Relaxed structures: GaAlN2

One point defect at a time was put into GaAlN2: Ga vacancy (site 3 of 3); O interstitial. The perfect cell has 48 atoms. Its lattice was held, and the atoms relaxed.

GaAlN2 (P3m1), relaxed in PBE (VASP):
{"group": "P3m1", "cell": {"a": 3.172, "c": 15.418}, "sites": [["Al", "1a", 0, 0, 0.165], ["Al", "1a", 0, 0, 0.4984], ["Al", "1c", "2/3", "1/3", 0.0032], ["Ga", "1a", 0, 0, 0.8368], ["Ga", "1c", "2/3", "1/3", 0.3323], ["Ga", "1c", "2/3", "1/3", 0.6656], ["N", "1a", 0, 0, 0.2887], ["N", "1a", 0, 0, 0.6222], ["N", "1a", 0, 0, 0.9656], ["N", "1c", "2/3", "1/3", 0.1269], ["N", "1c", "2/3", "1/3", 0.4611], ["N", "1c", "2/3", "1/3", 0.794]]}

A neutral Ga vacancy (site 3 of 3) in GaAlN2 (P3m1), 48-atom cell, spin-polarized, relaxed in PBE (VASP):
{"group": "P3m1", "cell": {"a": 6.344, "c": 15.418}, "sites": [["Al", "1a", 0, 0, 0.1635], ["Al", "1a", 0, 0, 0.4984], ["Al", "1b", "1/3", "2/3", 0.0041], ["Al", "3d", 0.0003, 0.5001, 0.4976], ["Al", "3d", 0.0004, 0.5002, 0.1654], ["Al", "3d", 0.3371, 0.1686, 0.0029], ["Ga", "1b", "1/3", "2/3", 0.332], ["Ga", "1b", "1/3", "2/3", 0.6647], ["Ga", "3d", 0.0049, 0.5024, 0.8381], ["Ga", "3d", 0.3325, 0.1662, 0.332], ["Ga", "3d", 0.3341, 0.167, 0.6654], ["N", "1a", 0, 0, 0.2877], ["N", "1a", 0, 0, 0.6226], ["N", "1a", 0, 0, 0.9811], ["N", "1b", "1/3", "2/3", 0.1275], ["N", "1b", "1/3", "2/3", 0.46], ["N", "1b", "1/3", "2/3", 0.7935], ["N", "3d", 0.001, 0.5005, 0.9663], ["N", "3d", 0.001, 0.5005, 0.6207], ["N", "3d", 0.3329, 0.1664, 0.4605], ["N", "3d", 0.3352, 0.1676, 0.1275], ["N", "3d", 0.3611, 0.1806, 0.7909], ["N", "3d", 0.5001, 0.0001, 0.2887]]}

A neutral O interstitial in GaAlN2 (P3m1), 48-atom cell, relaxed in PBE (VASP):
49
Lattice="6.3445 0 0 -3.1722 5.4945 0 0 0 15.418" pbc="T T T"
Al 4.747 0.906 0.006
Al 0.003 3.677 0.006
Al 3.16 3.67 0.02
O 2.119 0.608 1.199
N 4.742 0.918 1.944
N -0.01 3.676 1.944
N 3.143 3.68 1.949
N 1.439 1 2.453
Al 4.75 2.752 2.533
Al 3.169 0.002 2.576
Al 1.547 2.855 2.639
Al 3.059 5.475 2.639
N 1.564 2.791 4.527
N 4.741 2.757 4.451
N 0.011 5.488 4.492
N 3.124 5.492 4.527
Ga 1.577 0.921 5.098
Ga 4.733 0.933 5.161
Ga -0.028 3.676 5.161
Ga 3.164 3.668 5.163
N 1.577 0.921 7.092
N 4.744 0.927 7.126
N -0.017 3.669 7.126
N 3.164 3.668 7.123
Al -0.004 0.01 7.661
Al 3.154 0.01 7.671
Al 1.576 2.746 7.661
Al 4.745 2.755 7.675
N 0.002 0.004 9.563
N 3.163 0.005 9.573
N 1.584 2.743 9.563
N 4.746 2.754 9.556
Ga 1.579 0.92 10.232
Ga 4.76 0.929 10.192
Ga -0.01 3.655 10.192
Ga 3.169 3.665 10.208
N 4.775 0.941 12.143
N -0.014 3.636 12.143
N 1.59 0.913 12.229
N 3.178 3.66 12.173
Ga 0.056 5.462 12.745
Ga 1.581 2.783 12.811
Ga 3.138 5.481 12.811
Ga 4.755 2.749 12.863
N 0.096 5.439 14.661
N 1.582 2.766 14.792
N 3.154 5.489 14.792
N 4.751 2.752 14.858
Al 1.631 0.89 14.977
